Li4C2PN3 (Amm2)

This crystal was built from Li2CN2 (I4/mmm) by replacing 25% of the N by P in an ordered pattern.

Method
PBEsol: plane-wave DFT (VASP), gave the structure
HSE06@PBE: hybrid DFT (GPAW), at the PBEsol geometry
PET-OMat-S: machine-learned potential, relaxed for itself

Computing times, on virtual CPUs of a shared server
Method | k-points | One run
PBEsol (VASP) | 6×6×5 | not given
HSE06@PBE (GPAW) | 3×3×3 | 1.7 min on 2 CPUs
PET-OMat-S | n/a | under 1 s on 1 CPU
One run is the wall time to compute the 10-atom cell from scratch, at fixed geometry with those k-points, plus any analysis of its bands, orbitals and charges, which differs between methods.

The HSE06@PBE k-mesh misses a band edge, which was reached by a step of 0.70 eV along the PBEsol bands. The formation energy's elemental references include diamond-cubic C and orthorhombic P.

Structure
The crystal is orthorhombic (Amm2). Its primitive cell in extended XYZ format, in Å:
10
Lattice="-1.9909 -1.9909 -4.4835 1.9909 1.9909 -4.4835 4.0232 -4.0232 0" pbc="T T T"
Li 0.173 -2.051 -2.159
Li 3.85 -1.973 -2.159
Li 2.051 -0.173 -2.159
Li 1.973 -3.85 -2.159
C 0 0 -0.399
C 2.012 -2.012 -4.341
P 0 0 -7.715
N 2.012 -2.012 -3.097
N 2.012 -2.012 -5.58
N 0 0 -1.617

Properties
Method | Band gap (eV) | Formation energy (eV/atom) | Volume per atom (Å³) | Harmonic-mean electron mass (m_e)
PBEsol | 2.10 | −0.482 | 14.36 | 0.711
HSE06@PBE | 2.96 | n/a | n/a | n/a
PET-OMat-S | n/a | −0.539 | 14.73 | n/a

In PBEsol the gap is direct in this ordered cell; the valence edge is mainly P p and N p.

Stability
At 0 K, PET-OMat-S finds almost no stiffness against one strain. Its PBEsol energy of mixing from Li2CN2 and Li2CP2 in the I4/mmm structure is +52 meV/atom.